Relaxed structures: MgGa2SiN4

In MgGa2SiN4, one Ga atom in 10 was replaced by Ge, Cd or In. All runs used one cell of 40 atoms, in which the atoms and the lattice relaxed.

MgGa2SiN4 (I-42m), relaxed in HSE06:
{"group": "I-42m", "cell": {"a": 4.537, "c": 8.498}, "sites": [["Ga", "4d", 0, 0.5, 0.25], ["Mg", "2a", 0, 0, 0], ["N", "8i", 0.2209, 0.2209, 0.6208], ["Si", "2b", 0, 0, 0.5]]}

Ge substituting for Ga in MgGa2SiN4 (I-42m), 1 in 10, relaxed in r2SCAN:
{"group": "I-4", "cell": {"a": 10.182, "c": 8.521}, "sites": [["Ga", "2c", 0, 0.5, 0.25], ["Ga", "8g", 0.0999, 0.2, 0.2495], ["Ga", "8g", 0.1004, 0.1984, 0.7493], ["Ge", "2d", 0, 0.5, 0.75], ["Mg", "2a", 0, 0, 0], ["Mg", "8g", 0.0999, 0.7013, 0.4994], ["N", "8g", 0.0314, 0.3481, 0.8765], ["N", "8g", 0.0443, 0.8677, 0.6211], ["N", "8g", 0.0555, 0.8317, 0.1188], ["N", "8g", 0.0667, 0.3555, 0.3794], ["N", "8g", 0.2327, 0.7439, 0.8794], ["Si", "2b", 0, 0, 0.5], ["Si", "8g", 0.1018, 0.6991, 0.0008]]}

Ge substituting for Ga in MgGa2SiN4 (I-42m), 1 in 10, relaxed in PBEsol:
{"group": "I-4", "cell": {"a": 10.192, "c": 8.518}, "sites": [["Ga", "2c", 0, 0.5, 0.25], ["Ga", "8g", 0.0999, 0.2, 0.2495], ["Ga", "8g", 0.1004, 0.1984, 0.7494], ["Ge", "2d", 0, 0.5, 0.75], ["Mg", "2a", 0, 0, 0], ["Mg", "8g", 0.1, 0.7014, 0.4994], ["N", "8g", 0.0315, 0.3481, 0.8763], ["N", "8g", 0.0443, 0.8676, 0.6214], ["N", "8g", 0.0554, 0.8319, 0.1189], ["N", "8g", 0.0665, 0.3554, 0.3791], ["N", "8g", 0.2329, 0.744, 0.879], ["Si", "2b", 0, 0, 0.5], ["Si", "8g", 0.1018, 0.699, 0.0007]]}

Ge substituting for Ga in MgGa2SiN4 (I-42m), 1 in 10, relaxed in HSE06:
{"group": "I-4", "cell": {"a": 10.169, "c": 8.492}, "sites": [["Ga", "2c", 0, 0.5, 0.25], ["Ga", "8g", 0.0997, 0.2, 0.2496], ["Ga", "8g", 0.1007, 0.1983, 0.7493], ["Ge", "2d", 0, 0.5, 0.75], ["Mg", "2a", 0, 0, 0], ["Mg", "8g", 0.0998, 0.7013, 0.4998], ["N", "8g", 0.0307, 0.3489, 0.8749], ["N", "8g", 0.044, 0.8678, 0.6217], ["N", "8g", 0.0556, 0.8313, 0.1187], ["N", "8g", 0.0666, 0.3555, 0.3792], ["N", "8g", 0.2329, 0.7441, 0.8788], ["Si", "2b", 0, 0, 0.5], ["Si", "8g", 0.102, 0.6987, 0.0003]]}

Cd substituting for Ga in MgGa2SiN4 (I-42m), 1 in 10, spin-polarized, relaxed in r2SCAN:
{"group": "I-4", "cell": {"a": 10.239, "c": 8.516}, "sites": [["Cd", "2d", 0, 0.5, 0.75], ["Ga", "2c", 0, 0.5, 0.25], ["Ga", "8g", 0.0994, 0.1972, 0.7469], ["Ga", "8g", 0.1019, 0.2003, 0.2516], ["Mg", "2a", 0, 0, 0], ["Mg", "8g", 0.0999, 0.7001, 0.4974], ["N", "8g", 0.0382, 0.3269, 0.8908], ["N", "8g", 0.0452, 0.8671, 0.618], ["N", "8g", 0.054, 0.8343, 0.1267], ["N", "8g", 0.0696, 0.3573, 0.3796], ["N", "8g", 0.2308, 0.7436, 0.8792], ["Si", "2b", 0, 0, 0.5], ["Si", "8g", 0.0989, 0.7045, 0.0036]]}

Cd substituting for Ga in MgGa2SiN4 (I-42m), 1 in 10, spin-polarized, relaxed in PBEsol:
{"group": "I-4", "cell": {"a": 10.25, "c": 8.508}, "sites": [["Cd", "2d", 0, 0.5, 0.75], ["Ga", "2c", 0, 0.5, 0.25], ["Ga", "8g", 0.0994, 0.1973, 0.7468], ["Ga", "8g", 0.1018, 0.2004, 0.2515], ["Mg", "2a", 0, 0, 0], ["Mg", "8g", 0.0996, 0.6998, 0.4977], ["N", "8g", 0.0381, 0.3275, 0.89], ["N", "8g", 0.0454, 0.867, 0.6182], ["N", "8g", 0.0539, 0.8345, 0.1269], ["N", "8g", 0.0694, 0.3572, 0.3792], ["N", "8g", 0.2311, 0.7437, 0.8792], ["Si", "2b", 0, 0, 0.5], ["Si", "8g", 0.0989, 0.7044, 0.0036]]}

Cd substituting for Ga in MgGa2SiN4 (I-42m), 1 in 10, spin-polarized, relaxed in HSE06:
{"group": "I-4", "cell": {"a": 10.244, "c": 8.491}, "sites": [["Cd", "2d", 0, 0.5, 0.75], ["Ga", "2c", 0, 0.5, 0.25], ["Ga", "8g", 0.0999, 0.1964, 0.7465], ["Ga", "8g", 0.1018, 0.2005, 0.2517], ["Mg", "2a", 0, 0, 0], ["Mg", "8g", 0.0998, 0.7, 0.4982], ["N", "8g", 0.0377, 0.3269, 0.8893], ["N", "8g", 0.0452, 0.8674, 0.6182], ["N", "8g", 0.0538, 0.8339, 0.1263], ["N", "8g", 0.0695, 0.3574, 0.3799], ["N", "8g", 0.2312, 0.7438, 0.8794], ["Si", "2b", 0, 0, 0.5], ["Si", "8g", 0.0994, 0.7045, 0.0031]]}

In substituting for Ga in MgGa2SiN4 (I-42m), 1 in 10, relaxed in r2SCAN:
{"group": "I-4", "cell": {"a": 10.207, "c": 8.547}, "sites": [["Ga", "2c", 0, 0.5, 0.25], ["Ga", "8g", 0.0995, 0.1984, 0.7489], ["Ga", "8g", 0.1017, 0.1994, 0.251], ["In", "2d", 0, 0.5, 0.75], ["Mg", "2a", 0, 0, 0], ["Mg", "8g", 0.1012, 0.7021, 0.4941], ["N", "8g", 0.038, 0.3334, 0.8903], ["N", "8g", 0.0445, 0.8668, 0.6187], ["N", "8g", 0.0548, 0.8343, 0.1252], ["N", "8g", 0.069, 0.3564, 0.3787], ["N", "8g", 0.2297, 0.7427, 0.8784], ["Si", "2b", 0, 0, 0.5], ["Si", "8g", 0.0988, 0.7031, 0.0037]]}

In substituting for Ga in MgGa2SiN4 (I-42m), 1 in 10, relaxed in PBEsol:
{"group": "I-4", "cell": {"a": 10.222, "c": 8.539}, "sites": [["Ga", "2c", 0, 0.5, 0.25], ["Ga", "8g", 0.0995, 0.1984, 0.7487], ["Ga", "8g", 0.1017, 0.1994, 0.2509], ["In", "2d", 0, 0.5, 0.75], ["Mg", "2a", 0, 0, 0], ["Mg", "8g", 0.1011, 0.7021, 0.4941], ["N", "8g", 0.0382, 0.3336, 0.89], ["N", "8g", 0.0446, 0.8666, 0.6189], ["N", "8g", 0.0547, 0.8344, 0.1254], ["N", "8g", 0.0688, 0.3564, 0.3784], ["N", "8g", 0.23, 0.7428, 0.8782], ["Si", "2b", 0, 0, 0.5], ["Si", "8g", 0.0989, 0.7031, 0.0036]]}

In substituting for Ga in MgGa2SiN4 (I-42m), 1 in 10, relaxed in HSE06:
{"group": "I-4", "cell": {"a": 10.203, "c": 8.539}, "sites": [["Ga", "2c", 0, 0.5, 0.25], ["Ga", "8g", 0.0995, 0.1984, 0.7489], ["Ga", "8g", 0.1017, 0.1994, 0.2509], ["In", "2d", 0, 0.5, 0.75], ["Mg", "2a", 0, 0, 0], ["Mg", "8g", 0.1012, 0.702, 0.4943], ["N", "8g", 0.0377, 0.3338, 0.8899], ["N", "8g", 0.0444, 0.8669, 0.6188], ["N", "8g", 0.0548, 0.8341, 0.1251], ["N", "8g", 0.069, 0.3565, 0.3786], ["N", "8g", 0.2297, 0.7427, 0.8784], ["Si", "2b", 0, 0, 0.5], ["Si", "8g", 0.0988, 0.703, 0.0036]]}
